Crystal record: BaSrO4 (Cmmm)

BaSrO4 was modelled from BaO2 (I4/mmm) by replacing 50% of the Ba by Sr in an ordered pattern.

Structure relaxed by r2SCAN in our DFT code. Also run on that structure: the hybrid HSE06 (our DFT code). Relaxed separately: PBEsol (VASP).

Computing times, on virtual CPUs of a shared AMD EPYC server
Method | k-points | One run
r2SCAN (our DFT code) | 7×7×5 | 59 s on 1 CPU
PBEsol (VASP) | 7×7×5 | not given
r2SCAN+D4 (our DFT code) | 7×7×5 | 36 s on 1 CPU
HSE06 (our DFT code) | 4×4×3 | 31 s on 1 CPU
RS-DDH (our DFT code) | 4×4×3 | 47 s on 1 CPU
One run is the wall time to compute the 6-atom cell from scratch, at fixed geometry with those k-points, plus any analysis of its bands, orbitals and charges, which differs between methods. One run of RS-DDH (our DFT code) leaves out the run for its permittivity.

The crystal is orthorhombic (Cmmm). Its primitive cell in JSON:
{"lattice_angstrom": [[0.0, -3.3832, 2.6103], [0.0, 3.3832, 2.6103], [-5.2203, 0.0, 0.0]], "species": ["O", "O", "O", "O", "Sr", "Ba"], "fractional": [[0.6102, 0.3898, 0.0], [0.1093, 0.8907, 0.5], [0.3898, 0.6102, 0.0], [0.8907, 0.1093, 0.5], [0.0, 0.0, 0.0], [0.5, 0.5, 0.5]]}

Property | r2SCAN | HSE06 | PBEsol
Band gap (eV) | 3.07 | 4.23 | 2.42
Formation energy (eV/atom) | −2.056 | n/a | −1.991
Volume per atom (Å³) | 15.37 | n/a | 14.96
Mean static permittivity | 18.5 | n/a | 20.9
Harmonic-mean electron mass (m_e) | 0.588 | n/a | 0.579
Harmonic-mean hole mass (m_e) | 2.64 | n/a | 2.51

In r2SCAN the gap is direct; the valence edge is mainly O p; the conduction edge is mainly Ba d and Sr d. In our DFT code, PBEsol gives a mean static permittivity of 23.3 (while in VASP it gives 20.9). The hybrid RS-DDH in our DFT code disagrees on the band gap, giving 5.48 eV.

At 0 K, r2SCAN finds it unstable, with imaginary vibration at the zone centre (down to 90i cm⁻¹).